Relaxed structures: Ag2In

Films of Ag2In with (11-20) faces were cut to different thicknesses. Each has the bulk's composition, and bare surfaces. The in-plane lattice was held at the bulk's, and all atoms relaxed.

Ag2In (R-3m), relaxed in PBE (VASP):
{"group": "R-3m", "cell": {"a": 3.118, "c": 21.499}, "sites": [["Ag", "6c", 0, 0, 0.2198], ["In", "3a", 0, 0, 0]]}

The (11-20) surface of Ag2In (R-3m), 4.7 Å film, relaxed in PBE (VASP):
9
Lattice="7.3882 0.0308 0 -1.338 5.2329 0 0 0 16.1377" pbc="T T F"
In -0.669 2.616 6.094
Ag 2.008 1.632 6.68
Ag 4.042 3.632 6.68
In 0 0 8.069
Ag 4.658 1.099 8.069
Ag 1.393 4.165 8.069
Ag 2.008 1.632 9.458
Ag 4.042 3.632 9.458
In -0.669 2.616 10.044

The (11-20) surface of Ag2In (R-3m), 6.3 Å film, relaxed in PBE (VASP):
12
Lattice="7.3882 0.0308 0 -1.338 5.2329 0 0 0 17.7065" pbc="T T F"
In -0.669 2.616 6.136
Ag 2.051 1.601 6.845
Ag 3.999 3.663 6.845
In 0 0 7.995
Ag 4.66 1.085 7.968
Ag 1.39 4.178 7.968
Ag 2.059 1.562 9.738
In -0.669 2.616 9.711
Ag 3.991 3.702 9.738
Ag 4.668 1.046 10.861
Ag 1.382 4.218 10.861
In 0 0 11.57

The (11-20) surface of Ag2In (R-3m), 7.8 Å film, relaxed in PBE (VASP):
15
Lattice="7.3882 0.0308 0 -1.338 5.2329 0 0 0 19.2753" pbc="T T F"
In -0.669 2.616 6.225
Ag 2.068 1.619 6.803
Ag 3.983 3.645 6.803
In 0 0 7.899
Ag 4.643 1.099 8.107
Ag 1.407 4.165 8.107
Ag 2.119 1.503 9.638
In -0.669 2.616 9.638
Ag 3.931 3.761 9.638
Ag 4.643 1.099 11.168
Ag 1.407 4.165 11.168
In 0 0 11.376
Ag 2.068 1.619 12.473
Ag 3.983 3.645 12.473
In -0.669 2.616 13.05
